Orthorhombic W2Co6P3 from first principles

The starting structure is that of Mo2Ni6P3 (Pmmn), with Ni replaced by Co, and Mo replaced by W.

VASP relaxed the atoms and the lattice in PBE, with PBE PAW potentials (P, Co, W_sv), a 520 eV cutoff, Gaussian smearing of 0.1 eV and 8×2×5 k-points along the computed cell's own vectors. The spins are collinear and spin–orbit coupling is left out, so no moment has an orbital part. An atom's moment is the part within a sphere round it, so the atoms' moments needn't add up to the cell's. In a test, a search of spin orders like the one below ended with antiparallel spins for three in four known antiferromagnets, and with parallel ones for seven in eight ferromagnets.

Computing times, on virtual CPUs of a shared server
Method | k-points | Work | Runs | Total CPU time
PBE (VASP) | 8×2×5 | 1 cell of 22 atoms, relaxed | 6 | 7 h
A total includes any relaxation, mostly from another method's geometry, and further runs for band edges, spin states, other properties or references, whose cells and meshes can differ.

The PBE formation energy is against the pure elements, each relaxed by the same method, and has no fitted corrections. In a test on known compounds, such values lay typically 0.05 eV per atom from measured enthalpies, and over 0.18 in one case of ten. It doesn't show whether the crystal is stable against other compounds.

The crystal is orthorhombic (Pmmn). Its 22-atom cell in POSCAR format:
W2Co6P3
1.0
3.4574 0 0
0 12.8486 0
0 0 5.6918
P Co W
6 12 4
Direct
0 0.3706 0.8095
0.5 0.8706 0.1905
0 0 0.6775
0.5 0.5 0.3225
0.5 0.1294 0.1905
0 0.6294 0.8095
0.5 0.0999 0.5647
0.5 0 0.9436
0.5 0.7111 0.6423
0 0.5 0.0564
0 0.7889 0.3577
0 0.2111 0.3577
0.5 0.5 0.7197
0 0 0.2803
0.5 0.9001 0.5647
0.5 0.2889 0.6423
0 0.5999 0.4353
0 0.4001 0.4353
0.5 0.6737 0.1305
0 0.8263 0.8695
0 0.1737 0.8695
0.5 0.3263 0.1305

Spin moments in μB, in the same order of atoms:
PBE: 0.00 0.00 0.00 0.00 0.00 0.00 0.24 0.00 0.36 0.00 0.36 0.36 0.42 0.42 0.24 0.36 0.24 0.24 0.04 0.04 0.04 0.04

Property | Method and value
Net spin moment of the 22-atom cell | PBE gives 3.34 μB
Formation energy | PBE gives −0.385 eV/atom
Volume | PBE gives 11.49 Å³ per atom

In PBE the state given has parallel spins, and no gap or one of under 0.1 eV. Its spins started with sizes of 2.5 μB on Co. The crystal was first relaxed from a start with parallel spins, and two other patterns of signs were then tried at that geometry. The first state is the one given. The nearest other had no atom with a moment of 0.1 μB or more, with a net moment of 0.00 μB for this cell, and lay 3 meV per atom of Co above it. So small a difference leaves the true order open. The relaxation kept the symmetry of the atoms and their starting spins. Any distortions of under 0.02 Å were then averaged out.